Relaxed structures: Y4Ti3SnO14

Shear strain was applied to Y4Ti3SnO14 between [1-100] and [11-20]. The strain is the decrease of the right angle between them, in hundredths of a radian. Indices refer to the conventional cell of the ordered crystal (R-3m). On the cubic axes of the simpler crystal in which Ti and Sn aren't told apart, [11-20] is of the type <110> and [1-100] is of the type <211>. Only the atoms relaxed in the strained cells.

Y4Ti3SnO14 (R-3m), relaxed in r2SCAN (VASP):
{"group": "R-3m", "cell": {"a": 7.205, "c": 17.618}, "sites": [["O", "6c", 0, 0, 0.3759], ["O", "18h", 0.0457, 0.5228, 0.6106], ["O", "18h", 0.0625, 0.5312, 0.8567], ["Sn", "3a", 0, 0, 0], ["Ti", "9d", 0, 0.5, 0.5], ["Y", "3b", 0, 0, 0.5], ["Y", "9e", 0, 0.5, 0]]}

Y4Ti3SnO14 (R-3m), relaxed in PBEsol (VASP):
{"group": "R-3m", "cell": {"a": 7.174, "c": 17.532}, "sites": [["O", "6c", 0, 0, 0.376], ["O", "18h", 0.0431, 0.5215, 0.6109], ["O", "18h", 0.0619, 0.531, 0.8566], ["Sn", "3a", 0, 0, 0], ["Ti", "9d", 0, 0.5, 0.5], ["Y", "3b", 0, 0, 0.5], ["Y", "9e", 0, 0.5, 0]]}

Y4Ti3SnO14 (R-3m), +1.5% shear strain between [1-100] and [11-20], relaxed in r2SCAN (VASP):
{"group": "P-1", "cell": {"a": 7.158, "b": 7.181, "c": 7.205, "alpha": 60.18, "beta": 60.65, "gamma": 60.25}, "sites": [["O", "2i", 0.0808, 0.5701, 0.675], ["O", "2i", 0.0877, 0.1681, 0.6567], ["O", "2i", 0.0878, 0.1685, 0.0879], ["O", "2i", 0.3252, 0.4297, 0.9195], ["O", "2i", 0.3257, 0.4302, 0.3252], ["O", "2i", 0.3437, 0.8317, 0.9121], ["O", "2i", 0.3759, 0.8723, 0.3747], ["Sn", "1a", 0, 0, 0], ["Ti", "1c", 0, 0.5, 0], ["Ti", "1e", 0.5, 0.5, 0], ["Ti", "1g", 0, 0.5, 0.5], ["Y", "1b", 0, 0, 0.5], ["Y", "1d", 0.5, 0, 0], ["Y", "1f", 0.5, 0, 0.5], ["Y", "1h", 0.5, 0.5, 0.5]]}

Y4Ti3SnO14 (R-3m), +1.5% shear strain between [1-100] and [11-20], relaxed in PBEsol (VASP):
{"group": "P-1", "cell": {"a": 7.127, "b": 7.147, "c": 7.174, "alpha": 60.16, "beta": 60.65, "gamma": 60.24}, "sites": [["O", "2i", 0.0815, 0.5699, 0.6748], ["O", "2i", 0.0894, 0.1674, 0.0897], ["O", "2i", 0.0894, 0.167, 0.6545], ["O", "2i", 0.3255, 0.4298, 0.9187], ["O", "2i", 0.3258, 0.4305, 0.3253], ["O", "2i", 0.3459, 0.8328, 0.9103], ["O", "2i", 0.3759, 0.8722, 0.3747], ["Sn", "1a", 0, 0, 0], ["Ti", "1c", 0, 0.5, 0], ["Ti", "1e", 0.5, 0.5, 0], ["Ti", "1g", 0, 0.5, 0.5], ["Y", "1b", 0, 0, 0.5], ["Y", "1d", 0.5, 0, 0], ["Y", "1f", 0.5, 0, 0.5], ["Y", "1h", 0.5, 0.5, 0.5]]}

Y4Ti3SnO14 (R-3m), +3% shear strain between [1-100] and [11-20], relaxed in r2SCAN (VASP):
{"group": "P-1", "cell": {"a": 7.111, "b": 7.166, "c": 7.206, "alpha": 60.39, "beta": 61.29, "gamma": 60.54}, "sites": [["O", "2i", 0.0809, 0.5703, 0.6754], ["O", "2i", 0.0877, 0.1679, 0.6572], ["O", "2i", 0.0878, 0.1688, 0.0881], ["O", "2i", 0.3249, 0.4293, 0.9198], ["O", "2i", 0.326, 0.4303, 0.3251], ["O", "2i", 0.3436, 0.8316, 0.912], ["O", "2i", 0.3758, 0.8723, 0.3734], ["Sn", "1a", 0, 0, 0], ["Ti", "1c", 0, 0.5, 0], ["Ti", "1e", 0.5, 0.5, 0], ["Ti", "1g", 0, 0.5, 0.5], ["Y", "1b", 0, 0, 0.5], ["Y", "1d", 0.5, 0, 0], ["Y", "1f", 0.5, 0, 0.5], ["Y", "1h", 0.5, 0.5, 0.5]]}

Y4Ti3SnO14 (R-3m), +3% shear strain between [1-100] and [11-20], relaxed in PBEsol (VASP):
{"group": "P-1", "cell": {"a": 7.081, "b": 7.132, "c": 7.175, "alpha": 60.38, "beta": 61.29, "gamma": 60.53}, "sites": [["O", "2i", 0.0815, 0.5701, 0.6752], ["O", "2i", 0.0894, 0.1676, 0.0899], ["O", "2i", 0.0894, 0.1669, 0.655], ["O", "2i", 0.3254, 0.4292, 0.919], ["O", "2i", 0.326, 0.4308, 0.3251], ["O", "2i", 0.3458, 0.8327, 0.9101], ["O", "2i", 0.3759, 0.8722, 0.3734], ["Sn", "1a", 0, 0, 0], ["Ti", "1c", 0, 0.5, 0], ["Ti", "1e", 0.5, 0.5, 0], ["Ti", "1g", 0, 0.5, 0.5], ["Y", "1b", 0, 0, 0.5], ["Y", "1d", 0.5, 0, 0], ["Y", "1f", 0.5, 0, 0.5], ["Y", "1h", 0.5, 0.5, 0.5]]}

Y4Ti3SnO14 (R-3m), +4.5% shear strain between [1-100] and [11-20], relaxed in r2SCAN (VASP):
{"group": "P-1", "cell": {"a": 7.065, "b": 7.15, "c": 7.207, "alpha": 60.6, "beta": 61.95, "gamma": 60.83}, "sites": [["O", "2i", 0.0809, 0.5707, 0.6756], ["O", "2i", 0.0877, 0.1678, 0.6577], ["O", "2i", 0.0879, 0.1691, 0.0882], ["O", "2i", 0.3247, 0.4287, 0.9201], ["O", "2i", 0.3262, 0.4303, 0.3251], ["O", "2i", 0.3434, 0.8314, 0.912], ["O", "2i", 0.3758, 0.8724, 0.3722], ["Sn", "1a", 0, 0, 0], ["Ti", "1c", 0, 0.5, 0], ["Ti", "1e", 0.5, 0.5, 0], ["Ti", "1g", 0, 0.5, 0.5], ["Y", "1b", 0, 0, 0.5], ["Y", "1d", 0.5, 0, 0], ["Y", "1f", 0.5, 0, 0.5], ["Y", "1h", 0.5, 0.5, 0.5]]}

Y4Ti3SnO14 (R-3m), +4.5% shear strain between [1-100] and [11-20], relaxed in PBEsol (VASP):
{"group": "P-1", "cell": {"a": 7.034, "b": 7.117, "c": 7.176, "alpha": 60.59, "beta": 61.95, "gamma": 60.82}, "sites": [["O", "2i", 0.0816, 0.5705, 0.6755], ["O", "2i", 0.0894, 0.1679, 0.0902], ["O", "2i", 0.0895, 0.1668, 0.6556], ["O", "2i", 0.3252, 0.4285, 0.9192], ["O", "2i", 0.3262, 0.4309, 0.3249], ["O", "2i", 0.3456, 0.8325, 0.9099], ["O", "2i", 0.3758, 0.8722, 0.3722], ["Sn", "1a", 0, 0, 0], ["Ti", "1c", 0, 0.5, 0], ["Ti", "1e", 0.5, 0.5, 0], ["Ti", "1g", 0, 0.5, 0.5], ["Y", "1b", 0, 0, 0.5], ["Y", "1d", 0.5, 0, 0], ["Y", "1f", 0.5, 0, 0.5], ["Y", "1h", 0.5, 0.5, 0.5]]}
